Crystal record: SrCAs2 (R-3m)

This crystal was derived from SrCN2 (R-3m) by replacing N by As.

VASP relaxed the cell in r2SCAN, with PBE PAW potentials (C, As, Sr_sv), a 520 eV cutoff, Gaussian smearing of 0.02 eV. That geometry also served for the hybrid PBE0@PBE (GPAW). A copy was also relaxed with PBEsol (VASP) and the machine-learned potential PET-OMat-S.

Computing times, on virtual CPUs of a shared Intel Xeon server
Method | k-points | One run
r2SCAN (VASP) | 8×8×8 | not given
r2SCAN (GPAW) | 8×8×8 | 3.9 min on 8 CPUs
PBEsol (VASP) | 8×8×8 | not given
GLLB-SC (GPAW) | 8×8×8 | 2.7 min on 2 CPUs
PBE0@PBE (GPAW) | 5×5×5 | 3.5 min on 4 CPUs
PET-OMat-S | n/a | under 1 s on 1 CPU
One run is the wall time to compute the 4-atom cell from scratch, at fixed geometry with those k-points, plus any analysis of its bands, orbitals and charges, which differs between methods.

The PBE0@PBE k-mesh misses a band edge, which was reached by a step of 0.54 eV along the r2SCAN bands. The formation energy's elemental references include diamond-cubic C.

data_SrCAs2
_symmetry_space_group_name_H-M 'R-3m'
_symmetry_Int_Tables_number 166
_cell_length_a 5.05
_cell_length_b 5.05
_cell_length_c 18.503
_cell_angle_alpha 90
_cell_angle_beta 90
_cell_angle_gamma 120
loop_
_atom_site_label
_atom_site_fract_x
_atom_site_fract_y
_atom_site_fract_z
C1 0 0 0
As1 0 0 0.0949
Sr1 0 0 0.5

Sr has 6 As at 3.20 Å.

At 0 K, PBEsol finds almost no stiffness against one strain. In r2SCAN it is unstable against its elements.

Property | Method and value
Band gap (eV) | r2SCAN gives 1.02, PBE0@PBE gives 1.92, PBEsol gives 0.63
Formation energy (eV/atom) | r2SCAN gives 0.041, PBEsol gives 0.267, PET-OMat-S gives 0.146
Volume per atom (Å³) | r2SCAN gives 34.06, PBEsol gives 33.09, PET-OMat-S gives 34.99
Harmonic-mean electron mass (m_e) | PBEsol gives 0.201
Harmonic-mean hole mass (m_e) | r2SCAN gives 0.26, PBEsol gives 0.18
Highest TO phonon at Γ (cm⁻¹) | PBEsol gives 1099, PET-OMat-S gives 1074

In r2SCAN the gap is direct; the valence edge is mainly As p; the conduction edge is mainly C p and Sr d.